Gd2PdGa8Al4 (P4/nbm)

The starting structure is that of Nd2PdGa12 (P4/nbm), with Nd replaced by Gd, and the Ga on one of its sites replaced by Al.

VASP relaxed the atoms and the lattice in PBE+U, with PBE PAW potentials (Al, Ga_d, Pd, Gd), a 520 eV cutoff, Gaussian smearing of 0.1 eV, U = 6 eV on Gd f and 5×5×2 k-points along the computed cell's own vectors. The spins are collinear and spin–orbit coupling is left out, so no moment has an orbital part. An atom's moment is the part within a sphere round it, so the atoms' moments needn't add up to the cell's. In a test, a search of spin orders like the one below ended with antiparallel spins for three in four known antiferromagnets, and with parallel ones for seven in eight ferromagnets.

Computing times, on virtual CPUs of a shared Intel Xeon server
Method | k-points | Work | Runs | Total CPU time
PBE+U (VASP) | 5×5×2 | 1 cell of 30 atoms, relaxed | 7 | 34 h
A total includes any relaxation, mostly from another method's geometry, and further runs for band edges, spin states, other properties or references, whose cells and meshes can differ.

The PBE+U formation energy is against the pure elements, each relaxed by the same method, and has no fitted corrections. In a test on known compounds, such values lay typically 0.05 eV per atom from measured enthalpies, and over 0.18 in one case of ten. It doesn't show whether the crystal is stable against other compounds.

The crystal is tetragonal (P4/nbm). Its 30-atom cell in POSCAR format:
Gd2PdGa8Al4
1.0
6.0493 0 0
0 6.0493 0
0 0 15.7374
Al Ga Pd Gd
8 16 2 4
Direct
0.334 0.834 0.4295
0.834 0.666 0.4295
0.166 0.334 0.4295
0.666 0.166 0.4295
0.166 0.666 0.5705
0.666 0.834 0.5705
0.334 0.166 0.5705
0.834 0.334 0.5705
0 0 0.1872
0.5 0.5 0.1872
0.5 0.5 0.8128
0 0 0.8128
0 0 0.3425
0.5 0.5 0.3425
0.5 0.5 0.6575
0 0 0.6575
0.2502 0.7502 0.9097
0.7502 0.7498 0.9097
0.2498 0.2502 0.9097
0.7498 0.2498 0.9097
0.2498 0.7498 0.0903
0.7498 0.7502 0.0903
0.2502 0.2498 0.0903
0.7502 0.2502 0.0903
0.5 0 0
0 0.5 0
0.5 0 0.2468
0 0.5 0.2468
0 0.5 0.7532
0.5 0 0.7532

Spin moments in μB, in the same order of atoms:
PBE+U: 0.00 0.00 0.00 0.00 0.00 0.00 0.00 0.00 −0.01 −0.01 0.01 0.01 −0.01 −0.01 0.01 0.01 0.01 0.01 0.01 0.01 −0.01 −0.01 −0.01 −0.01 0.00 0.00 6.93 6.93 −6.93 −6.93

Net spin moment of the 30-atom cell: PBE+U gives 0.00 μB
Formation energy: PBE+U gives −0.366 eV/atom
Volume: PBE+U gives 19.20 Å³ per atom

In PBE+U the state given has antiparallel spins that cancel, and no gap or one of under 0.1 eV. Its spins started with sizes of 7 μB on Gd. The crystal was first relaxed from a start with parallel spins, and two other patterns of signs were then tried at that geometry. The lower lay 5 meV per atom of Gd below the first state, so it was relaxed in its turn and is the one given. The first had parallel spins, with a net moment of 28.21 μB for this cell. So small a difference leaves the true order open. The relaxation kept the symmetry of the atoms and their starting spins. Any distortions of under 0.02 Å were then averaged out.